Crystal record: ScTa5 (P-62m)

ScTa5 was derived from ScHf5 (P-62m) by replacing Hf by Ta.

r2SCAN: meta-GGA DFT (our DFT code), gave the structure
PBEsol: plane-wave DFT (our DFT code), relaxed for itself

Computing times, on virtual CPUs of a shared AMD EPYC server
Method | k-points | One run
r2SCAN (our DFT code) | 8×8×7 | 49 s on 1 CPU
PBEsol (our DFT code) | 8×8×7 | 30 s on 1 CPU
OFR2 (VASP) | 8×8×7 | not given
LAK (VASP) | 8×8×7 | not given
HSE06 (our DFT code) | 7×7×6 | 58 s on 4 CPUs
M06-SX (VASP) | 6×6×6 | not given
One run is the wall time to compute the 6-atom cell from scratch, at fixed geometry with those k-points, plus any analysis of its bands, orbitals and charges, which differs between methods. M06-SX (VASP) takes its exact exchange from every second k-point along each axis.

A machine-learned potential finds that this structure, once disturbed, distorts and gains at least 129 meV per atom. The plasma energy is the unscreened one, from the bands' slopes on the Fermi surface, which was sampled on a fine grid of its own, and not on the k-mesh. It is not the plasmon's energy, which is shifted by transitions between bands. Among metals that have been measured, Drude fits to optical data mostly come within 10% of such values for simple and noble metals. They are up to about 40% lower for transition metals and their compounds, and lower still for strongly correlated ones. The mean over directions is a root mean square, and can be far from the value in any one direction: here the values in the basal plane and along c differ by a factor of up to 1.7. Spin-orbit coupling can matter with Ta: in tests on metals with 5d elements, it lowered the plasma energy by 5% typically and 17% at most. The product ρλ of resistivity and mean free path follows from the Fermi surface alone, which was sampled on a fine grid of its own, and not on the k-mesh. It assumes one mean free path λ for all electrons, and gives neither ρ nor λ by itself. The smaller it is, the less resistivity a thin film's or wire's surfaces add. As a guide to real films it is rough: among metals that have been measured, fits to resistivity against thickness match it for some, and are larger for most, at times tenfold. The mean over directions is a harmonic one, and can be far from the value in any one direction: here the values in the basal plane and along c differ by a factor of up to 2.6. Spin-orbit coupling can matter with Ta: in tests on W and Pt, it raised ρλ by 10 to 25%.

Hexagonal, P-62m (No. 189), with a = 5.193 Å, c = 4.923 Å
Sc 1a (0, 0, 0)
Ta 2c (1/3, 2/3, 0), 3g (0, 0.6400, 1/2)

At 0 K, PBEsol finds it unstable, with imaginary vibration at the zone centre (down to 51i cm⁻¹). In r2SCAN it is unstable against its elements.

Formation energy (eV/atom): r2SCAN gives 0.302, PBEsol gives 0.307
Volume per atom (Å³): r2SCAN gives 19.16, PBEsol gives 18.61
Drude plasma energy (mean over directions), in eV: r2SCAN gives 3.26, PBEsol gives 3.55
Resistivity times mean free path, ρλ (mean over directions), in 10⁻¹⁶ Ω m²: r2SCAN gives 14.7, PBEsol gives 11.8

It has no band gap in r2SCAN, and the states at the Fermi level are mainly Ta d. It has none in HSE06 or M06-SX either.